Relaxed structures: Ga4AlSb5

Films of Ga4AlSb5 with (100) faces were cut to different thicknesses. Each has the bulk's composition, and bare surfaces. Indices refer to the conventional cell of the ordered crystal (Imm2). On the cubic axes of the simpler crystal in which Al and Ga aren't told apart, (100) is of the type {110}. The in-plane lattice was held at the bulk's, and all atoms relaxed.

The (100) surface of Ga4AlSb5 (Imm2), 4.4 Å film, relaxed in PBE (GPAW):
20
Lattice="6.2011 0 0 0 21.9588 0 0 0 15.2025" pbc="T T F"
Sb 1.795 0 6.211
Sb 1.79 4.392 6.213
Sb 1.789 8.783 6.216
Sb 1.789 13.175 6.216
Sb 1.79 17.567 6.213
Ga 2.859 2.197 7.305
Ga 2.867 6.586 7.295
Al 2.851 10.979 7.319
Ga 2.867 15.373 7.295
Ga 2.859 19.762 7.305
Al 5.951 0 7.884
Ga 5.967 4.394 7.907
Ga 5.959 8.783 7.898
Ga 5.959 13.176 7.898
Ga 5.967 17.565 7.907
Sb 4.889 2.196 8.987
Sb 4.891 6.587 8.99
Sb 4.895 10.979 8.991
Sb 4.891 15.371 8.99
Sb 4.889 19.763 8.987

The (100) surface of Ga4AlSb5 (Imm2), 6.6 Å film, relaxed in PBE (GPAW):
30
Lattice="6.2011 0 0 0 21.9588 0 0 0 17.4049" pbc="T T F"
Sb 1.514 4.395 6.246
Sb 1.502 8.781 6.244
Sb 1.502 13.177 6.244
Sb 1.514 17.564 6.246
Sb 1.524 0 6.253
Ga 2.867 6.592 6.939
Ga 2.867 15.367 6.939
Ga 2.86 2.202 6.954
Al 2.839 10.979 6.965
Ga 2.86 19.757 6.954
Al 0.322 0 8.702
Sb 4.904 2.196 8.702
Ga 0.316 4.396 8.702
Sb 4.895 6.594 8.702
Ga 0.315 8.79 8.702
Sb 4.884 10.979 8.702
Ga 0.315 13.169 8.702
Sb 4.895 15.364 8.702
Ga 0.316 17.563 8.702
Sb 4.904 19.763 8.702
Al 2.839 10.979 10.44
Ga 2.86 2.202 10.451
Ga 2.867 6.592 10.466
Ga 2.867 15.367 10.466
Ga 2.86 19.757 10.451
Sb 1.524 0 11.152
Sb 1.514 4.395 11.159
Sb 1.502 8.781 11.161
Sb 1.502 13.177 11.161
Sb 1.514 17.564 11.159

The (100) surface of Ga4AlSb5 (Imm2), 8.8 Å film, relaxed in PBE (GPAW):
40
Lattice="6.2011 0 0 0 21.9588 0 0 0 19.6074" pbc="T T F"
Sb 1.53 0 6.199
Sb 1.516 4.399 6.212
Sb 1.507 8.784 6.221
Sb 1.507 13.174 6.221
Sb 1.516 17.56 6.212
Ga 2.788 2.201 7.042
Ga 2.795 6.593 7.043
Ga 2.795 15.366 7.043
Ga 2.788 19.757 7.042
Al 2.771 10.979 7.076
Al 0.196 0 8.55
Ga 0.177 4.397 8.568
Ga 0.184 8.783 8.582
Ga 0.184 13.175 8.582
Ga 0.177 17.562 8.568
Sb 4.819 2.192 8.766
Sb 4.813 6.591 8.783
Sb 4.812 10.979 8.791
Sb 4.813 15.367 8.783
Sb 4.819 19.766 8.766
Sb 1.711 0 10.816
Sb 1.712 4.388 10.824
Sb 1.718 8.787 10.841
Sb 1.718 13.172 10.841
Sb 1.712 17.571 10.824
Ga 3.285 2.196 11.025
Ga 3.278 6.583 11.04
Ga 3.278 15.376 11.04
Ga 3.285 19.763 11.025
Al 3.297 10.979 11.058
Al 5.872 0 12.531
Ga 5.896 4.387 12.565
Ga 5.889 8.778 12.565
Ga 5.889 13.181 12.565
Ga 5.896 17.572 12.565
Sb 4.608 2.195 13.386
Sb 4.616 6.581 13.395
Sb 4.631 10.979 13.409
Sb 4.616 15.378 13.395
Sb 4.608 19.764 13.386
